Relaxed structures: Hf2ZrTiO8

One point defect at a time was put into Hf2ZrTiO8: O vacancy (3-fold site); Hf vacancy. The perfect cell has 24 atoms. Its lattice was held, and the atoms relaxed.

Hf2ZrTiO8 (P-42m), relaxed in r2SCAN (VASP):
{"group": "P-42m", "cell": {"a": 5.039, "c": 5.063}, "sites": [["Hf", "2f", 0, 0.5, 0.5], ["O", "4n", 0.2095, 0.2095, 0.7037], ["O", "4n", 0.2863, 0.2863, 0.2117], ["Ti", "1d", 0.5, 0.5, 0], ["Zr", "1a", 0, 0, 0]]}

A neutral O vacancy (3-fold site) in Hf2ZrTiO8 (P-42m), 24-atom cell, relaxed in r2SCAN (VASP):
23
Lattice="0 5.0386 5.0386 0 -5.0386 5.0386 5.063 -5.0386 0" pbc="T T T"
O 1.491 -1.033 1.033
O 3.578 -4.009 1.06
Hf 2.555 -5.064 2.528
Ti 0.018 -2.541 2.541
Ti 0.025 2.501 2.537
O 4.009 -3.613 3.613
O 1.063 -1.339 3.561
O 1.431 -3.923 3.923
O 3.563 -6.075 3.993
O 3.578 -1.06 4.009
Hf 2.535 -7.553 5.044
Zr 0.028 0.028 5.01
Hf 2.555 -2.528 5.064
Zr 5.061 -0.021 5.06
O 3.563 -3.993 6.075
O 1.5 -1.068 6.106
O 1.063 1.478 6.377
O 3.954 -6.51 6.51
O 1.12 -3.622 6.533
O 3.992 -1.464 6.503
Hf 2.535 -5.044 7.553
O 3.868 -3.571 8.61
O 1.12 -1.495 8.661

A neutral O vacancy (3-fold site) in Hf2ZrTiO8 (P-42m), 24-atom cell, relaxed in PBEsol (GPAW):
23
Lattice="0 5.0429 5.0429 0 -5.0429 5.0429 5.0306 -5.0429 0" pbc="T T T"
O 1.443 -1.027 1.027
O 3.591 -4.018 1.057
Hf 2.535 -5.069 2.531
Ti 0.013 -2.543 2.543
Ti 0.021 2.505 2.538
O 3.957 -3.611 3.611
O 1.078 -1.352 3.562
O 1.386 -3.937 3.937
O 3.575 -6.072 4.009
O 3.591 -1.057 4.018
Zr 0.033 0.032 5.01
Hf 2.522 -7.559 5.051
Hf 2.535 -2.531 5.069
Zr 5.027 -0.019 5.062
O 3.575 -4.009 6.072
O 1.455 -1.053 6.096
O 1.078 1.481 6.395
O 3.891 -6.528 6.528
O 3.932 -1.476 6.519
O 1.144 -3.606 6.55
Hf 2.522 -5.051 7.559
O 3.811 -3.564 8.607
O 1.144 -1.507 8.649

A neutral Hf vacancy in Hf2ZrTiO8 (P-42m), 24-atom cell, spin-polarized, relaxed in r2SCAN (VASP):
{"group": "F222", "cell": {"a": 10.077, "b": 10.077, "c": 10.126}, "sites": [["Hf", "4c", 0.25, 0.25, 0.25], ["Hf", "8g", 0, 0, 0.2547], ["O", "16k", 0.0831, 0.1314, 0.9143], ["O", "16k", 0.1196, 0.1535, 0.3829], ["O", "16k", 0.1229, 0.1056, 0.6252], ["O", "16k", 0.1546, 0.0893, 0.1572], ["Ti", "8f", 0, 0.2226, 0.5], ["Zr", "8e", 0.245, 0, 0.5]]}

A neutral Hf vacancy in Hf2ZrTiO8 (P-42m), 24-atom cell, spin-polarized, relaxed in PBEsol (GPAW):
{"group": "F222", "cell": {"a": 10.061, "b": 10.086, "c": 10.086}, "sites": [["Hf", "4c", 0.25, 0.25, 0.25], ["Hf", "8e", 0.2478, 0, 0], ["O", "16k", 0.0904, 0.1326, 0.5862], ["O", "16k", 0.1182, 0.1504, 0.1152], ["O", "16k", 0.1262, 0.1059, 0.8729], ["O", "16k", 0.1516, 0.0937, 0.3466], ["Ti", "8f", 0, 0.2276, 0], ["Zr", "8g", 0, 0, 0.2463]]}
